Relaxed structures: NaBiTi2O6

One point defect at a time was put into NaBiTi2O6: Ti vacancy (6-fold site); Na-on-Ti antisite (6-fold site); H interstitial. The perfect cell has 30 atoms. Its lattice was held, and the atoms relaxed.

NaBiTi2O6 (R3), relaxed in r2SCAN:
{"group": "R3", "cell": {"a": 5.462, "c": 13.645}, "sites": [["Bi", "3a", 0, 0, 0.7862], ["Na", "3a", 0, 0, 0.275], ["O", "9b", 0.1064, 0.772, 0.0822], ["O", "9b", 0.1125, 0.3446, 0.5763], ["Ti", "3a", 0, 0, 0.0169], ["Ti", "3a", 0, 0, 0.5121]]}

A neutral Ti vacancy (6-fold site) in NaBiTi2O6 (R3), 30-atom cell, spin-polarized, relaxed in r2SCAN:
29
Lattice="-5.4621 0 0 2.7311 -4.7304 0 0 0 13.6448" pbc="T T T"
Ti -5.458 -0.001 0.226
O -2.377 -3.152 1.09
O -4.261 -1.117 1.077
O -1.566 -0.509 1.089
Bi 0.009 -3.164 1.507
Ti -2.714 -1.562 2.386
O -0.424 -4.657 3.207
O 1.512 -2.789 3.194
O -1.091 -2.05 3.241
Na -2.688 -4.704 4.028
Ti 0.059 -3.123 4.587
O 0.832 -4.551 5.491
O 0.899 -1.708 5.479
O -1.53 -3.114 5.628
Bi -2.676 -1.554 6.301
O -3.358 -2.841 7.882
O -1.421 -1.078 7.98
O -3.632 -0.572 7.962
Na -0.098 -3.149 8.22
Ti -2.714 -1.62 9.46
O -1.495 -2.768 10.196
O 1.158 -2.1 10.298
O -2.371 -0.068 10.38
Bi -0.013 -0.067 10.74
Ti 0.002 -3.191 11.576
O -1.28 -4.28 12.433
O -0.382 -1.545 12.42
O 1.565 -3.681 12.461
Na -2.743 -1.585 12.848

A neutral Ti vacancy (6-fold site) in NaBiTi2O6 (R3), 30-atom cell, spin-polarized, relaxed in PBE:
29
Lattice="-5.5104 0 0 2.7552 -4.7722 0 0 0 13.8558" pbc="T T T"
Ti -5.501 -0.013 0.237
O -2.391 -3.198 1.099
O -4.302 -1.136 1.081
O -1.573 -0.52 1.099
Bi 0.018 -3.204 1.537
Ti -2.729 -1.584 2.425
O -0.413 -4.72 3.246
O 1.532 -2.808 3.236
O -1.108 -2.083 3.282
Na -2.706 -4.747 4.084
Ti 0.066 -3.15 4.66
O 0.911 -1.733 5.548
O 0.831 -4.587 5.564
O -1.531 -3.136 5.698
Bi -2.697 -1.57 6.418
O -3.397 -2.826 8.022
O -1.446 -1.064 8.114
O -3.699 -0.559 8.092
Na -0.09 -3.164 8.377
Ti -2.741 -1.632 9.607
O -1.529 -2.79 10.351
O 1.165 -2.101 10.458
O -2.39 -0.055 10.52
Bi -0.012 -0.073 10.921
Ti 0.007 -3.225 11.761
O -1.288 -4.312 12.621
O -0.382 -1.571 12.608
O 1.56 -3.718 12.657
Na -2.764 -1.609 13.048

A neutral Na-on-Ti antisite (6-fold site) in NaBiTi2O6 (R3), 30-atom cell, spin-polarized, relaxed in r2SCAN:
30
Lattice="-5.4621 0 0 2.7311 -4.7304 0 0 0 13.6448" pbc="T T T"
Ti 0 0 0.214
O -2.38 -3.143 1.114
O -4.263 -1.098 1.114
O -1.55 -0.49 1.114
Bi 0 -3.154 1.503
Ti -2.731 -1.577 2.398
O -0.408 -4.643 3.225
O 1.494 -2.762 3.225
O -1.086 -2.055 3.225
Na 0 0 3.661
Ti 0 -3.154 4.61
O 0.803 -4.587 5.541
O -1.643 -3.132 5.541
O 0.84 -1.741 5.541
Bi -2.731 -1.577 6.433
Na 0 0 6.795
O -3.24 -2.945 7.979
O -1.292 -1.333 7.979
O -3.662 -0.452 7.979
Na 0 -3.154 8.439
Ti -2.731 -1.577 9.417
O 0.375 -4.714 10.316
O -1.539 -2.698 10.316
O 1.164 -2.049 10.316
Bi 0 0 10.738
Ti 0 -3.154 11.588
O -1.241 -4.271 12.465
O 1.588 -3.67 12.465
O -0.347 -1.52 12.465
Na -2.731 -1.577 12.829

A neutral Na-on-Ti antisite (6-fold site) in NaBiTi2O6 (R3), 30-atom cell, spin-polarized, relaxed in PBE:
30
Lattice="-5.5104 0 0 2.7552 -4.7722 0 0 0 13.8558" pbc="T T T"
Ti 0 0 0.231
O -2.4 -3.176 1.118
O -4.306 -1.105 1.118
O -1.559 -0.49 1.118
Bi 0 -3.181 1.545
Ti -2.755 -1.591 2.442
O -0.402 -4.697 3.266
O 1.513 -2.772 3.266
O -1.111 -2.076 3.266
Na 0 0 3.719
Ti 0 -3.181 4.701
O 0.802 -4.621 5.617
O -1.647 -3.157 5.617
O 0.845 -1.767 5.617
Bi -2.755 -1.591 6.562
Na 0 0 6.91
O -3.271 -2.978 8.116
O -1.296 -1.344 8.116
O -3.699 -0.451 8.116
Na 0 -3.181 8.559
Ti -2.755 -1.591 9.551
O 0.403 -4.762 10.466
O -1.57 -2.741 10.466
O 1.167 -2.042 10.466
Bi 0 0 10.919
Ti 0 -3.181 11.775
O -1.244 -4.301 12.648
O 1.591 -3.699 12.648
O -0.348 -1.545 12.648
Na -2.755 -1.591 13.035
